Relaxed structures: LuAgV4O12

In LuAgV4O12, every V atom was replaced by As, Nb, Sb or Ta. Each began in the structure of LuAgV4O12, and the atoms and the lattice relaxed within its symmetry.

LuAgNb4O12 (P-1), held on the lattice of LuAgV4O12, relaxed in PBEsol:
{"group": "P-1", "cell": {"a": 5.564, "b": 7.096, "c": 7.154, "alpha": 89.65, "beta": 70.55, "gamma": 81.86}, "sites": [["Ag", "1b", 0, 0, 0.5], ["Lu", "1a", 0, 0, 0], ["Nb", "2i", 0.4752, 0.3006, 0.383], ["Nb", "2i", 0.4824, 0.3048, 0.8795], ["O", "2i", 0.1537, 0.2596, 0.4706], ["O", "2i", 0.1543, 0.2657, 0.9663], ["O", "2i", 0.2852, 0.9082, 0.1469], ["O", "2i", 0.305, 0.9204, 0.7089], ["O", "2i", 0.4286, 0.6182, 0.3947], ["O", "2i", 0.4537, 0.6042, 0.8849]]}
